Relaxed structures: BeO

The crystal structure of BeO was changed from P42/mnm to wurtzite, zinc blende or rocksalt. The composition was held, and the atoms and the lattice relaxed within each structure's symmetry.

BeO (P42/mnm), relaxed in PBE (ABINIT):
{"group": "P4_2/mnm", "cell": {"a": 4.642, "c": 2.701}, "sites": [["Be", "4g", 0.1735, 0.1735, 0.5], ["O", "4f", 0.1885, 0.8115, 0.5]]}

BeO (Fm-3m), unstable to distortion according to a learned potential, relaxed in PBE (ABINIT):
{"group": "Fm-3m", "cell": {"a": 3.643}, "sites": [["Be", "4a", 0, 0, 0], ["O", "4b", 0, 0, 0.5]]}
